TaWPt2Te8 (P2/m)

TaWPt2Te8 was derived from TaSnPt2Se8 (P2/m; itself made from PtSe2 by substitution) by replacing Se by Te, then replacing Sn by W.

Method
VASP relaxed the cell in PBEsol, with PBE PAW potentials (Te, Ta_pv, W_sv, Pt), a 450 eV cutoff, Gaussian smearing of 0.1 eV. A copy was also relaxed with the machine-learned potential PET-MAD-S 1.6 and r2SCAN (VASP).

Computing times, on virtual CPUs of a shared Intel Xeon server
Method | k-points | One run
PBEsol (VASP) | 6×4×5 | 2.1 min on 4 CPUs
r2SCAN (VASP) | 6×4×5 | 3.3 min on 8 CPUs
PET-MAD-S 1.6 | n/a | under 1 s on 1 CPU
One run is the wall time to compute the 12-atom cell from scratch, at fixed geometry with those k-points, plus any analysis of its bands, orbitals and charges, which differs between methods.

A machine-learned potential finds that this structure, once disturbed, distorts and gains at least 85 meV per atom. The density of states is a broadened average over interpolated bands, and can be 20% or more from the value at the Fermi level itself.

Structure
The crystal is monoclinic (P2/m). Its primitive cell in POSCAR format:
TaWPt2Te8
1.0
5.7935 0 0.1001
0 7.5983 0
0.0825 0 7.0181
Te W Ta Pt
8 1 1 2
Direct
0.7301 0.7448 0.33
0.2438 0.5 0.167
0.7433 0 0.8347
0.2699 0.7448 0.67
0.7301 0.2552 0.33
0.2567 0 0.1653
0.7562 0.5 0.833
0.2699 0.2552 0.67
0 0.5 0.5
0 0 0.5
0 0.7526 0
0 0.2474 0

Properties
Method | Formation energy (eV/atom) | Volume per atom (Å³) | Bulk modulus (GPa) | Density of states within 0.4 eV of E_F (states/eV per atom)
PBEsol | −0.132 | 25.74 | n/a | 0.57
PET-MAD-S 1.6 | −0.214 | 27.45 | 39 | n/a
r2SCAN | −0.186 | 28.16 | n/a | 0.53

It has no band gap in PBEsol, and the states at the Fermi level are mainly Te p and W d.

Stability
At 0 K, PET-MAD-S 1.6 finds it unstable, with imaginary vibration at the zone centre (down to 75i cm⁻¹).